Relaxed structures: In3GaAl2Sb6

Superlattices of In3GaAl2Sb6 and In3GaAl2As6 were built with (100) interfaces. Each has n planes of Sb and then n of As, and n was varied. Each stands free: its atoms and lattice relaxed, so the two kinds of layer share one in-plane lattice. The two pure crystals are given unstrained, in the same structure.

In3GaAl2As6 (P-4m2), relaxed in PBEsol (VASP):
{"group": "P-4m2", "cell": {"a": 4.157, "c": 17.629}, "sites": [["Al", "2e", 0, 0, 0.3334], ["As", "2g", 0, 0.5, 0.2571], ["As", "2g", 0, 0.5, 0.5902], ["As", "2g", 0, 0.5, 0.9232], ["Ga", "1a", 0, 0, 0], ["In", "1c", 0.5, 0.5, 0.5], ["In", "2f", 0.5, 0.5, 0.1668]]}
